Relaxed structures: HfZrTi6N8

In HfZrTi6N8, every Ti atom was replaced by V, Cr, Nb or Mo. Each began in the structure of HfZrTi6N8, and the atoms and the lattice relaxed within its symmetry.

HfZrV6N8 (Fmmm), unstable to distortion according to a learned potential, relaxed in PBEsol (VASP):
{"group": "Fmmm", "cell": {"a": 5.988, "b": 8.461, "c": 11.829}, "sites": [["Hf", "4a", 0, 0, 0], ["N", "8c", 0, 0.25, 0.25], ["N", "8h", 0, 0.2484, 0], ["N", "16n", 0.2468, 0, 0.1331], ["V", "8i", 0, 0, 0.2517], ["V", "16j", 0.25, 0.25, 0.1369], ["Zr", "4b", 0, 0, 0.5]]}

HfZrCr6N8 (Fmmm), spin-polarized, not the ground state, relaxed in PBEsol (VASP):
{"group": "Fmmm", "cell": {"a": 6.038, "b": 8.516, "c": 11.782}, "sites": [["Cr", "8i", 0, 0, 0.2508], ["Cr", "16j", 0.25, 0.25, 0.1298], ["Hf", "4a", 0, 0, 0], ["N", "8c", 0, 0.25, 0.25], ["N", "8h", 0, 0.2482, 0], ["N", "16n", 0.2473, 0, 0.1342], ["Zr", "4b", 0, 0, 0.5]]}

HfZrNb6N8 (Fmmm), unstable to distortion according to a learned potential, relaxed in PBEsol (VASP):
{"group": "Fmmm", "cell": {"a": 6.247, "b": 8.82, "c": 12.482}, "sites": [["Hf", "4a", 0, 0, 0], ["N", "8c", 0, 0.25, 0.25], ["N", "8h", 0, 0.2475, 0], ["N", "16n", 0.2441, 0, 0.126], ["Nb", "8i", 0, 0, 0.2531], ["Nb", "16j", 0.25, 0.25, 0.1269], ["Zr", "4b", 0, 0, 0.5]]}

HfZrMo6N8 (Fmmm), unstable to distortion according to a learned potential, relaxed in PBEsol (VASP):
{"group": "Fmmm", "cell": {"a": 6.483, "b": 8.688, "c": 11.823}, "sites": [["Hf", "4a", 0, 0, 0], ["Mo", "8i", 0, 0, 0.2681], ["Mo", "16j", 0.25, 0.25, 0.1383], ["N", "8c", 0, 0.25, 0.25], ["N", "8h", 0, 0.2475, 0], ["N", "16n", 0.2361, 0, 0.1291], ["Zr", "4b", 0, 0, 0.5]]}

HfZrCr6N8 (Fmmm), held on the lattice of HfZrTi6N8, spin-polarized, relaxed in r2SCAN (VASP):
{"group": "Fmmm", "cell": {"a": 6.132, "b": 8.669, "c": 12.248}, "sites": [["Cr", "8i", 0, 0, 0.2502], ["Cr", "16j", 0.25, 0.25, 0.1291], ["Hf", "4a", 0, 0, 0], ["N", "8c", 0, 0.25, 0.25], ["N", "8h", 0, 0.248, 0], ["N", "16n", 0.2473, 0, 0.1311], ["Zr", "4b", 0, 0, 0.5]]}

HfZrCr6N8 (Fmmm), held on the lattice of HfZrTi6N8, spin-polarized, relaxed in PBEsol (VASP):
{"group": "Fmmm", "cell": {"a": 6.082, "b": 8.611, "c": 12.155}, "sites": [["Cr", "8i", 0, 0, 0.2505], ["Cr", "16j", 0.25, 0.25, 0.1298], ["Hf", "4a", 0, 0, 0], ["N", "8c", 0, 0.25, 0.25], ["N", "8h", 0, 0.2482, 0], ["N", "16n", 0.2472, 0, 0.1333], ["Zr", "4b", 0, 0, 0.5]]}
